Relaxed structures: CdZnO2

Hydrostatic pressure was applied to CdZnO2. The atoms and the lattice relaxed at each pressure.

CdZnO2 (P3m1), at 5 GPa, relaxed in PBEsol (Quantum ESPRESSO):
{"group": "P3m1", "cell": {"a": 3.316, "c": 5.601}, "sites": [["Cd", "1c", "2/3", "1/3", 0.0143], ["O", "1a", 0, 0, 0.844], ["O", "1c", "2/3", "1/3", 0.4002], ["Zn", "1a", 0, 0, 0.5021]]}

CdZnO2 (P3m1), at 10 GPa, relaxed in PBEsol (Quantum ESPRESSO):
{"group": "P3m1", "cell": {"a": 3.263, "c": 5.586}, "sites": [["Cd", "1c", "2/3", "1/3", 0.0171], ["O", "1a", 0, 0, 0.8417], ["O", "1c", "2/3", "1/3", 0.3992], ["Zn", "1a", 0, 0, 0.5026]]}

CdZnO2 (P3m1), at 20 GPa, relaxed in PBEsol (Quantum ESPRESSO):
{"group": "P3m1", "cell": {"a": 3.163, "c": 5.6}, "sites": [["Cd", "1c", "2/3", "1/3", 0.0228], ["O", "1a", 0, 0, 0.837], ["O", "1c", "2/3", "1/3", 0.3952], ["Zn", "1a", 0, 0, 0.5055]]}
